Crystal record: VNCl (Cmmm)

The starting structure is that of VO2 (P4_2/mnm), with O replaced by equal parts of N and Cl in one ordered arrangement.

Method
Structure relaxed by PBE in our DFT code. Also run on that structure: PBEsol+U (VASP; U = 3.25 eV on V d) and r2SCAN+D3(BJ)-ATM (our DFT code). Relaxed separately: the machine-learned potential PET-OMat-S.

Computing times, on virtual CPUs of a shared Intel Xeon (Granite Rapids) server
Method | k-points | One run
PBE (our DFT code) | 8×8×13 | 1.9 min on 2 CPUs
PBEsol+U (VASP) | 8×8×13 | not given
r2SCAN+D3(BJ)-ATM (our DFT code) | 8×8×13 | 2.7 min on 2 CPUs
HSE06 (our DFT code) | 4×4×7 | 4.8 min on 2 CPUs
PET-OMat-S | n/a | under 1 s on 1 CPU
One run is the wall time to compute the 6-atom cell from scratch, at fixed geometry with those k-points, plus any analysis of its bands, orbitals and charges, which differs between methods.

A machine-learned potential finds that this structure, once disturbed, distorts and gains at least 94 meV per atom. The density of states is a broadened average over interpolated bands, and can be 20% or more from the value at the Fermi level itself. The spins were started parallel, and another order may lie lower.

Structure
The crystal is orthorhombic (Cmmm). Its primitive cell in POSCAR format:
VNCl
1.0
4.3837 -3.1661 0
4.3837 3.1661 0
0 0 2.9925
N Cl V
2 2 2
Direct
0.7029 0.2971 0
0.2971 0.7029 0
0.7881 0.7881 0.5
0.2119 0.2119 0.5
0 0 0
0.5 0.5 0.5

Properties
Property | Method and value
Formation energy (eV/atom) | PBE gives −0.594, PET-OMat-S gives −0.665
Spin moment per atom (μB) | PBE gives 0.18, PBEsol+U gives 0.33, r2SCAN+D3(BJ)-ATM gives 0.24
Volume per atom (Å³) | PBE gives 13.84, PET-OMat-S gives 13.76
Bulk modulus (GPa) | PET-OMat-S gives 119
Density of states at E_F (states/eV per atom) | PBE gives 0.35, PBEsol+U gives 0.07, r2SCAN+D3(BJ)-ATM gives 0.19
Highest phonon at Γ (cm⁻¹) | PBE gives 753, PET-OMat-S gives 763

It has no band gap in PBE, and the states at the Fermi level are mainly V d.

Stability
At 0 K, PBE finds it unstable, with imaginary vibration at the zone centre (down to 417i cm⁻¹).